Relaxed structures: TaNb3N4

The amount of Sb in TaNb3N4 was varied, by putting it in place of one Nb atom (site 3 of 3) in cells of 32 and 16 atoms. In each cell the atoms and the lattice relaxed.

Sb substituting for Nb (site 3 of 3) in TaNb3N4 (Pmm2), 8.33% Sb, relaxed in LDA (VASP):
{"group": "Fmm2", "cell": {"a": 11.488, "b": 11.713, "c": 10.128}, "sites": [["N", "8d", 0.1229, 0, 0.5847], ["N", "8d", 0.1348, 0, 0.093], ["N", "16e", 0.1228, 0.2498, 0.5842], ["N", "16e", 0.123, 0.1256, 0.3323], ["N", "16e", 0.1349, 0.1314, 0.8285], ["Nb", "4a", 0, 0, 0.4162], ["Nb", "8b", 0.25, 0.25, 0.4153], ["Nb", "8c", 0, 0.2498, 0.9167], ["Nb", "8d", 0.2475, 0, 0.4167], ["Nb", "16e", 0.2498, 0.1257, 0.1669], ["Sb", "4a", 0, 0, 0.916], ["Ta", "8c", 0, 0.1247, 0.1661], ["Ta", "8c", 0, 0.1249, 0.6675]]}

Sb substituting for Nb (site 3 of 3) in TaNb3N4 (Pmm2), 16.7% Sb, relaxed in LDA (VASP):
{"group": "Fmm2", "cell": {"a": 5.875, "b": 11.551, "c": 10.182}, "sites": [["N", "8c", 0, 0.1218, 0.9151], ["N", "8c", 0, 0.1322, 0.4079], ["N", "16e", 0.2378, 0.133, 0.1714], ["Nb", "4a", 0, 0, 0.084], ["Nb", "8b", 0.25, 0.25, 0.3323], ["Nb", "8c", 0, 0.2495, 0.0847], ["Sb", "4a", 0, 0, 0.5837], ["Ta", "8d", 0.2493, 0, 0.3335]]}
